Crystal record: KBaSrO6I (R3)

KBaSrO6I was modelled from CsSr2O6I (R3) by replacing 50% of the Sr by Ba in an ordered pattern, then replacing Cs by K.

Method
Our DFT code relaxed the cell in PBEsol, with our DFT code's soft PAW datasets, plane waves to 420 eV, Gaussian smearing of 0.02 eV. That geometry also served for the hybrid HSE06 (our DFT code).

Computing times, on virtual CPUs of a shared Intel Xeon server
Method | k-points | One run
PBEsol (our DFT code) | 5×5×5 | 1.8 min on 1 CPU
SCAN+rVV10 (VASP) | 5×5×5 | not given
r2SCAN (our DFT code) | 5×5×5 | 1.7 min on 1 CPU
HSE06 (our DFT code) | 3×3×3 | 2.9 min on 1 CPU
CAM-B3LYP (our DFT code) | 3×3×3 | 2.5 min on 1 CPU
One run is the wall time to compute the 10-atom cell from scratch, at fixed geometry with those k-points, plus any analysis of its bands, orbitals and charges, which differs between methods.

Spin-orbit coupling is left out of the properties listed below, though the crystal holds I. The formation energy's elemental references include the I2 molecule.

Structure
The crystal is trigonal (R3). Its primitive cell in JSON:
{"lattice_angstrom": [[3.012, 1.739, 5.7516], [-3.012, 1.739, 5.7516], [0.0, -3.478, 5.7516]], "species": ["O", "O", "O", "O", "O", "O", "Ba", "Sr", "I", "K"], "fractional": [[0.8022, 0.303, 0.4055], [0.303, 0.4055, 0.8022], [0.4055, 0.8022, 0.303], [0.4701, 0.0906, 0.5664], [0.0906, 0.5664, 0.4701], [0.5664, 0.4701, 0.0906], [0.8017, 0.8017, 0.8017], [0.257, 0.257, 0.257], [0.4428, 0.4428, 0.4428], [0.0494, 0.0494, 0.0494]]}

Properties
Band gap (eV): PBEsol gives 2.35, HSE06 gives 4.02
Formation energy (eV/atom): PBEsol gives −1.778
Volume per atom (Å³): PBEsol gives 18.08
Mean static permittivity: PBEsol gives 8.9

In PBEsol the gap is direct; the valence edge is mainly O p. CAM-B3LYP typically makes a semiconductor's gap 2.5 eV too wide. The hybrid CAM-B3LYP in our DFT code disagrees on the band gap, giving 7.02 eV.

Stability
At 0 K, PBEsol finds no imaginary vibration at the zone centre.